Relaxed structures: BN

One point defect at a time was put into BN: N interstitial; O interstitial; H interstitial. The perfect cell has 36 atoms. Its lattice was held, and the atoms relaxed.

A neutral O interstitial in BN (P63mc), 36-atom cell, relaxed in PBEsol (VASP):
37
Lattice="0 4.4037 4.2053 -3.8137 2.2019 -4.2053 -3.8137 -2.2019 4.2053" pbc="T T T"
B -5.116 1.461 -2.102
B -2.511 1.461 -2.102
B -3.814 3.625 -2.067
B -6.363 0.695 -0.002
B -1.264 0.695 -0.002
B -3.814 0.761 0.003
B -5.129 2.962 -0.037
B -2.498 2.962 -0.037
B -3.814 5.124 0.005
N -5.14 1.507 0.451
N -2.487 1.507 0.451
N -3.814 3.662 0.512
B -5.18 1.643 1.976
B -2.447 1.643 1.976
B -6.357 3.663 2.109
B -3.814 3.716 2.092
B -1.27 3.663 2.109
B -3.814 -0.915 2.166
O -3.814 1.292 2.242
N -6.299 0.752 2.614
N -1.329 0.752 2.614
N -5.11 3.006 2.624
N -2.517 3.006 2.624
N -3.814 5.171 2.633
N -3.814 0.236 3.018
B -5.071 2.933 4.214
B -2.556 2.933 4.214
B -3.814 0.612 4.362
N -6.342 3.646 4.745
N -1.286 3.646 4.745
N -3.814 -0.841 4.832
N -5.073 1.47 4.752
N -2.555 1.47 4.752
N -3.814 3.688 4.768
N -3.814 0.706 6.847
N -5.099 2.845 6.842
N -2.528 2.845 6.842
